Relaxed structures: RhPt2Ni2Al5

The outermost plane of Pt on both faces of a (110) film of RhPt2Ni2Al5 was replaced by Co, Ag or Ir. The film has 40 atoms in its cell. They relaxed, at the in-plane lattice that an earlier step gave it.

A (110) film of RhPt2Ni2Al5, about 8 Å thick (on the ordered crystal's own axes), relaxed in PBEsol:
40
Lattice="15.1304 0 0 0 4.1561 0 0 0 19.2339" pbc="T T F"
Al 1.506 0 6.443
Al 4.375 0 6.428
Al 7.565 0 6.377
Al 10.755 0 6.428
Al 13.625 0 6.443
Rh 0 2.078 6.578
Pt 5.897 2.078 6.6
Pt 9.233 2.078 6.6
Ni 2.907 2.078 6.656
Ni 12.224 2.078 6.656
Al 7.565 2.078 8.492
Rh 0 0 8.613
Ni 2.924 0 8.618
Pt 5.968 0 8.64
Pt 9.162 0 8.64
Ni 12.206 0 8.618
Al 1.492 2.078 8.572
Al 4.325 2.078 8.567
Al 10.805 2.078 8.567
Al 13.638 2.078 8.572
Rh 0 2.078 10.621
Ni 2.924 2.078 10.616
Pt 5.968 2.078 10.594
Pt 9.162 2.078 10.594
Ni 12.206 2.078 10.616
Al 1.492 0 10.662
Al 4.325 0 10.667
Al 7.565 0 10.741
Al 10.805 0 10.667
Al 13.638 0 10.662
Ni 2.907 0 12.578
Pt 5.897 0 12.634
Pt 9.233 0 12.634
Ni 12.224 0 12.578
Rh 0 0 12.655
Al 1.506 2.078 12.791
Al 4.375 2.078 12.806
Al 10.755 2.078 12.806
Al 13.625 2.078 12.791
Al 7.565 2.078 12.857

A (110) film of RhPt2Ni2Al5, about 8 Å thick (on the ordered crystal's own axes), relaxed in r2SCAN:
40
Lattice="15.1304 0 0 0 4.1561 0 0 0 19.2339" pbc="T T F"
Al 4.379 0 6.426
Al 7.565 0 6.376
Al 10.751 0 6.426
Al 1.52 0 6.453
Al 13.61 0 6.453
Rh 0 2.078 6.566
Pt 5.894 2.078 6.579
Pt 9.236 2.078 6.579
Ni 2.912 2.078 6.655
Ni 12.218 2.078 6.655
Al 7.565 2.078 8.477
Rh 0 0 8.61
Ni 2.93 0 8.624
Pt 5.973 0 8.637
Pt 9.157 0 8.637
Ni 12.2 0 8.624
Al 1.496 2.078 8.567
Al 4.334 2.078 8.56
Al 10.797 2.078 8.56
Al 13.635 2.078 8.567
Rh 0 2.078 10.624
Ni 2.93 2.078 10.61
Pt 5.973 2.078 10.597
Pt 9.157 2.078 10.597
Ni 12.2 2.078 10.61
Al 1.496 0 10.667
Al 4.334 0 10.674
Al 10.797 0 10.674
Al 13.635 0 10.667
Al 7.565 0 10.756
Ni 2.912 0 12.579
Ni 12.218 0 12.579
Rh 0 0 12.668
Pt 5.894 0 12.654
Pt 9.236 0 12.654
Al 1.52 2.078 12.781
Al 4.379 2.078 12.808
Al 10.751 2.078 12.808
Al 13.61 2.078 12.781
Al 7.565 2.078 12.858

A (110) film of RhPt2Ni2Al5, about 8 Å thick (on the ordered crystal's own axes), with Co for the outermost Pt, spin-polarized, relaxed in PBEsol:
40
Lattice="15.1304 0 0 0 4.1561 0 0 0 19.4788" pbc="T T F"
Al 1.54 0 6.601
Al 4.467 0 6.606
Al 7.565 0 6.575
Al 10.663 0 6.606
Al 13.59 0 6.601
Rh 0 2.078 6.697
Ni 2.977 2.078 6.786
Co 5.95 2.078 6.832
Co 9.18 2.078 6.832
Ni 12.153 2.078 6.786
Al 7.565 2.078 8.605
Rh 0 0 8.741
Pt 5.974 0 8.744
Pt 9.156 0 8.744
Al 1.507 2.078 8.682
Al 4.38 2.078 8.671
Al 10.751 2.078 8.671
Al 13.624 2.078 8.682
Ni 2.936 0 8.776
Ni 12.195 0 8.776
Rh 0 2.078 10.738
Ni 2.936 2.078 10.703
Pt 5.974 2.078 10.735
Pt 9.156 2.078 10.735
Ni 12.195 2.078 10.703
Al 1.507 0 10.797
Al 4.38 0 10.808
Al 10.751 0 10.808
Al 13.624 0 10.797
Al 7.565 0 10.874
Co 5.95 0 12.647
Co 9.18 0 12.647
Ni 2.977 0 12.693
Ni 12.153 0 12.693
Rh 0 0 12.782
Al 1.54 2.078 12.878
Al 4.467 2.078 12.873
Al 7.565 2.078 12.904
Al 10.663 2.078 12.873
Al 13.59 2.078 12.878

A (110) film of RhPt2Ni2Al5, about 8 Å thick (on the ordered crystal's own axes), with Co for the outermost Pt, spin-polarized, relaxed in r2SCAN (doubtful):
40
Lattice="15.1304 0 0 0 4.1561 0 0 0 19.4788" pbc="T T F"
Al 1.526 0 6.588
Al 4.378 0 6.619
Al 7.565 0 6.599
Al 10.752 0 6.619
Al 13.605 0 6.588
Rh 0 2.078 6.687
Co 5.949 2.078 6.747
Co 9.182 2.078 6.747
Ni 2.949 2.078 6.788
Ni 12.181 2.078 6.788
Al 7.565 2.078 8.612
Rh 0 0 8.736
Pt 5.957 0 8.724
Pt 9.173 0 8.724
Al 1.501 2.078 8.682
Al 4.368 2.078 8.667
Al 10.762 2.078 8.667
Al 13.629 2.078 8.682
Ni 2.93 0 8.772
Ni 12.201 0 8.772
Rh 0 2.078 10.743
Ni 2.93 2.078 10.707
Ni 12.201 2.078 10.707
Al 1.501 0 10.797
Al 4.368 0 10.812
Al 10.762 0 10.812
Al 13.629 0 10.797
Pt 5.957 2.078 10.755
Pt 9.173 2.078 10.755
Al 7.565 0 10.867
Ni 2.949 0 12.691
Co 5.949 0 12.731
Co 9.182 0 12.731
Ni 12.181 0 12.691
Rh 0 0 12.791
Al 1.526 2.078 12.891
Al 4.378 2.078 12.859
Al 7.565 2.078 12.88
Al 10.752 2.078 12.859
Al 13.605 2.078 12.891

A (110) film of RhPt2Ni2Al5, about 8 Å thick (on the ordered crystal's own axes), with Ag for the outermost Pt, relaxed in PBEsol:
40
Lattice="15.1304 0 0 0 4.1561 0 0 0 19.4788" pbc="T T F"
Ag 5.889 2.078 6.376
Ag 9.241 2.078 6.376
Al 1.464 0 6.553
Al 4.211 0 6.601
Al 7.565 0 6.568
Al 10.919 0 6.601
Al 13.666 0 6.553
Rh 0 2.078 6.715
Ni 2.895 2.078 6.782
Ni 12.235 2.078 6.782
Rh 0 0 8.742
Ni 2.925 0 8.747
Pt 5.95 0 8.679
Pt 9.18 0 8.679
Ni 12.206 0 8.747
Al 1.496 2.078 8.698
Al 4.343 2.078 8.691
Al 7.565 2.078 8.673
Al 10.788 2.078 8.691
Al 13.634 2.078 8.698
Rh 0 2.078 10.737
Ni 2.925 2.078 10.732
Ni 12.206 2.078 10.732
Al 1.496 0 10.78
Al 4.343 0 10.788
Al 7.565 0 10.806
Al 10.788 0 10.788
Al 13.634 0 10.78
Pt 5.95 2.078 10.8
Pt 9.18 2.078 10.8
Ni 2.895 0 12.697
Ni 12.235 0 12.697
Rh 0 0 12.764
Al 1.464 2.078 12.925
Al 4.211 2.078 12.878
Al 7.565 2.078 12.911
Al 10.919 2.078 12.878
Al 13.666 2.078 12.925
Ag 5.889 0 13.103
Ag 9.241 0 13.103

A (110) film of RhPt2Ni2Al5, about 8 Å thick (on the ordered crystal's own axes), with Ag for the outermost Pt, relaxed in r2SCAN:
40
Lattice="15.1304 0 0 0 4.1561 0 0 0 19.4788" pbc="T T F"
Ag 5.898 2.078 6.267
Ag 9.232 2.078 6.267
Al 1.477 0 6.568
Al 4.225 0 6.609
Al 7.565 0 6.557
Al 10.906 0 6.609
Al 13.653 0 6.568
Rh 0 2.078 6.707
Ni 2.905 2.078 6.787
Ni 12.225 2.078 6.787
Al 7.565 2.078 8.646
Rh 0 0 8.741
Pt 5.968 0 8.677
Pt 9.163 0 8.677
Al 1.503 2.078 8.696
Al 4.367 2.078 8.678
Al 10.763 2.078 8.678
Al 13.627 2.078 8.696
Ni 2.94 0 8.754
Ni 12.191 0 8.754
Rh 0 2.078 10.738
Ni 2.94 2.078 10.725
Ni 12.191 2.078 10.725
Al 1.503 0 10.783
Al 4.367 0 10.801
Al 7.565 0 10.833
Al 10.763 0 10.801
Al 13.627 0 10.783
Pt 5.968 2.078 10.802
Pt 9.163 2.078 10.802
Ni 2.905 0 12.692
Ni 12.225 0 12.692
Rh 0 0 12.772
Al 1.477 2.078 12.911
Al 4.225 2.078 12.87
Al 7.565 2.078 12.922
Al 10.906 2.078 12.87
Al 13.653 2.078 12.911
Ag 5.898 0 13.212
Ag 9.232 0 13.212

A (110) film of RhPt2Ni2Al5, about 8 Å thick (on the ordered crystal's own axes), with Ir for the outermost Pt, relaxed in PBEsol:
40
Lattice="15.1304 0 0 0 4.1561 0 0 0 19.4788" pbc="T T F"
Al 7.565 0 6.353
Al 4.503 0 6.512
Al 10.627 0 6.512
Al 1.549 0 6.62
Al 13.582 0 6.62
Rh 0 2.078 6.7
Ir 6.002 2.078 6.728
Ir 9.129 2.078 6.728
Ni 3.014 2.078 6.77
Ni 12.116 2.078 6.77
Al 7.565 2.078 8.644
Rh 0 0 8.746
Al 1.52 2.078 8.678
Al 4.395 2.078 8.673
Al 10.735 2.078 8.673
Al 13.61 2.078 8.678
Ni 2.956 0 8.767
Pt 5.981 0 8.76
Pt 9.149 0 8.76
Ni 12.174 0 8.767
Rh 0 2.078 10.733
Ni 2.956 2.078 10.712
Pt 5.981 2.078 10.719
Pt 9.149 2.078 10.719
Ni 12.174 2.078 10.712
Al 1.52 0 10.8
Al 4.395 0 10.806
Al 7.565 0 10.835
Al 10.735 0 10.806
Al 13.61 0 10.8
Ni 3.014 0 12.709
Ni 12.116 0 12.709
Rh 0 0 12.779
Ir 6.002 0 12.751
Ir 9.129 0 12.751
Al 1.549 2.078 12.858
Al 13.582 2.078 12.858
Al 4.503 2.078 12.967
Al 10.627 2.078 12.967
Al 7.565 2.078 13.125

A (110) film of RhPt2Ni2Al5, about 8 Å thick (on the ordered crystal's own axes), with Ir for the outermost Pt, relaxed in r2SCAN:
40
Lattice="15.1304 0 0 0 4.1561 0 0 0 19.4788" pbc="T T F"
Al 7.565 0 6.34
Al 4.508 0 6.511
Al 10.622 0 6.511
Al 1.559 0 6.626
Al 13.572 0 6.626
Rh 0 2.078 6.686
Ir 6.006 2.078 6.713
Ir 9.125 2.078 6.713
Ni 3.019 2.078 6.767
Ni 12.111 2.078 6.767
Al 7.565 2.078 8.635
Rh 0 0 8.741
Al 1.522 2.078 8.674
Al 4.402 2.078 8.667
Al 10.728 2.078 8.667
Al 13.608 2.078 8.674
Ni 2.959 0 8.77
Pt 5.983 0 8.758
Pt 9.148 0 8.758
Ni 12.171 0 8.77
Rh 0 2.078 10.738
Ni 2.959 2.078 10.709
Pt 5.983 2.078 10.721
Pt 9.148 2.078 10.721
Ni 12.171 2.078 10.709
Al 1.522 0 10.805
Al 4.402 0 10.812
Al 7.565 0 10.844
Al 10.728 0 10.812
Al 13.608 0 10.805
Ni 3.019 0 12.712
Ni 12.111 0 12.712
Rh 0 0 12.793
Ir 6.006 0 12.766
Ir 9.125 0 12.766
Al 1.559 2.078 12.853
Al 13.572 2.078 12.853
Al 4.508 2.078 12.967
Al 10.622 2.078 12.967
Al 7.565 2.078 13.139
